Relaxed structures: Ge4SSeTe2

In Ge4SSeTe2, every Ge atom was replaced by Sn or Pb. Each began in the structure of Ge4SSeTe2, and the atoms and the lattice relaxed within its symmetry.

Sn4SSeTe2 (Pm), relaxed in rVV10:
{"group": "Pm", "cell": {"a": 4.747, "b": 4.342, "c": 12.116, "beta": 90.35}, "sites": [["S", "1a", 0.4927, 0, 0.8512], ["Se", "1a", 0.022, 0, 0.3516], ["Sn", "1a", 0.0691, 0, 0.1225], ["Sn", "1a", 0.4356, 0, 0.6346], ["Sn", "1b", 0.6374, 0.5, 0.3831], ["Sn", "1b", 0.8423, 0.5, 0.8833], ["Te", "1b", 0.5068, 0.5, 0.1354], ["Te", "1b", 0.9941, 0.5, 0.6383]]}

Sn4SSeTe2 (Pm), held on the lattice of Ge4SSeTe2, relaxed in rVV10:
{"group": "Pm", "cell": {"a": 4.592, "b": 4.063, "c": 11.612, "beta": 90.81}, "sites": [["S", "1a", 0.4876, 0, 0.8529], ["Se", "1a", 0.0259, 0, 0.3538], ["Sn", "1a", 0.0447, 0, 0.1159], ["Sn", "1a", 0.4602, 0, 0.6272], ["Sn", "1b", 0.6129, 0.5, 0.3895], ["Sn", "1b", 0.8661, 0.5, 0.8887], ["Te", "1b", 0.5047, 0.5, 0.1348], ["Te", "1b", 0.9979, 0.5, 0.6373]]}
